Relaxed structures: Au2In3Sn

A uniaxial stress strained Au2In3Sn along [1-100]. Positive strain is tensile. Indices refer to the conventional cell of the ordered crystal (R3m). On the cubic axes of the simpler crystal in which In and Sn aren't told apart, [1-100] is of the type <211>. The atoms and the rest of the lattice relaxed, so that the only stress is the imposed one.

Au2In3Sn (R3m), +0.5% uniaxial strain along [1-100], relaxed in PBEsol (VASP):
{"group": "Cm", "cell": {"a": 8.076, "b": 4.632, "c": 8.063, "beta": 109.55}, "sites": [["Au", "2a", 0.0004, 0, 0.001], ["Au", "2a", 0.4995, 0, 0.4986], ["In", "2a", 0.1235, 0.5, 0.8692], ["In", "2a", 0.1274, 0, 0.3807], ["In", "2a", 0.3745, 0.5, 0.6251], ["Sn", "2a", 0.3747, 0, 0.1254]]}

Au2In3Sn (R3m), +1% uniaxial strain along [1-100], relaxed in PBEsol (VASP):
{"group": "Cm", "cell": {"a": 8.117, "b": 4.626, "c": 8.053, "beta": 109.71}, "sites": [["Au", "2a", 0.0004, 0, 0.0011], ["Au", "2a", 0.4995, 0, 0.4985], ["In", "2a", 0.1241, 0.5, 0.8697], ["In", "2a", 0.1281, 0, 0.3812], ["In", "2a", 0.3739, 0.5, 0.6246], ["Sn", "2a", 0.3741, 0, 0.1248]]}

Au2In3Sn (R3m), +1.5% uniaxial strain along [1-100], relaxed in PBEsol (VASP):
{"group": "Cm", "cell": {"a": 8.157, "b": 4.619, "c": 8.044, "beta": 109.86}, "sites": [["Au", "2a", 0.0003, 0, 0.0011], ["Au", "2a", 0.4995, 0, 0.4985], ["In", "2a", 0.1246, 0.5, 0.8702], ["In", "2a", 0.1289, 0, 0.3817], ["In", "2a", 0.3733, 0.5, 0.6242], ["Sn", "2a", 0.3734, 0, 0.1243]]}

Au2In3Sn (R3m), +1.5% uniaxial strain along [1-100], other dimensions held, relaxed in PBEsol (VASP):
{"group": "Cm", "cell": {"a": 8.157, "b": 4.64, "c": 8.086, "beta": 109.65}, "sites": [["Au", "2a", 0.0004, 0, 0.0011], ["Au", "2a", 0.4995, 0, 0.4985], ["In", "2a", 0.1242, 0.5, 0.8697], ["In", "2a", 0.1283, 0, 0.3811], ["In", "2a", 0.3738, 0.5, 0.6248], ["Sn", "2a", 0.3739, 0, 0.1248]]}
